Relaxed structures: NbN

Films of NbN with (10-10) faces were cut to different thicknesses. Each has the bulk's composition, and bare surfaces. The in-plane lattice was held at the bulk's, and all atoms relaxed.

The (10-10) surface of NbN (P63/mmc), 12.8 Å film, relaxed in PBEsol (VASP):
20
Lattice="2.9576 0 0 0 5.5037 0 0 0 24.953" pbc="T T F"
Nb 0 1.376 6.693
N 1.479 0.017 7.361
N 1.479 2.735 7.361
Nb 0 4.128 8.139
Nb 1.479 1.376 9.12
N 0 2.761 9.912
N 0 5.494 9.912
Nb 1.479 4.128 10.735
Nb 0 1.376 11.656
N 1.479 0 12.477
N 1.479 2.752 12.477
Nb 0 4.128 13.297
Nb 1.479 1.376 14.218
N 0 0.009 15.041
N 0 2.742 15.041
Nb 1.479 4.128 15.833
Nb 0 1.376 16.814
N 1.479 2.769 17.592
N 1.479 5.487 17.592
Nb 0 4.128 18.26
